Relaxed structures: Cs2WCl6

In Cs2WCl6, every Cs atom was replaced by K or Rb. Each began in the structure of Cs2WCl6, and the atoms and the lattice relaxed within its symmetry.

Cs2WCl6 (Fm-3m), relaxed in PBEsol (Quantum ESPRESSO):
{"group": "Fm-3m", "cell": {"a": 10.116}, "sites": [["Cl", "24e", 0, 0, 0.2338], ["Cs", "8c", 0.25, 0.25, 0.25], ["W", "4a", 0, 0, 0]]}

Rb2WCl6 (Fm-3m), held on the lattice of Cs2WCl6, relaxed in PBEsol (Quantum ESPRESSO):
{"group": "Fm-3m", "cell": {"a": 10.116}, "sites": [["Cl", "24e", 0, 0, 0.2339], ["Rb", "8c", 0.25, 0.25, 0.25], ["W", "4a", 0, 0, 0]]}
